Relaxed structures: CeOs4P12

In CeOs4P12, every Os atom was replaced by Fe or Ru. Each began in the structure of CeOs4P12, and the atoms and the lattice relaxed within its symmetry.

CeOs4P12 (Im-3), relaxed in LDA (GPAW):
{"group": "Im-3", "cell": {"a": 8.008}, "sites": [["Ce", "2a", 0, 0, 0], ["Os", "8c", 0.25, 0.25, 0.25], ["P", "24g", 0, 0.1441, 0.3545]]}

CeFe4P12 (Im-3), relaxed in LDA (GPAW):
{"group": "Im-3", "cell": {"a": 7.67}, "sites": [["Ce", "2a", 0, 0, 0], ["Fe", "8c", 0.25, 0.25, 0.25], ["P", "24g", 0, 0.1529, 0.35]]}

CeFe4P12 (Im-3), held on the lattice of CeOs4P12, relaxed in LDA (GPAW):
{"group": "Im-3", "cell": {"a": 8.007}, "sites": [["Ce", "2a", 0, 0, 0], ["Fe", "8c", 0.25, 0.25, 0.25], ["P", "24g", 0, 0.1526, 0.348]]}
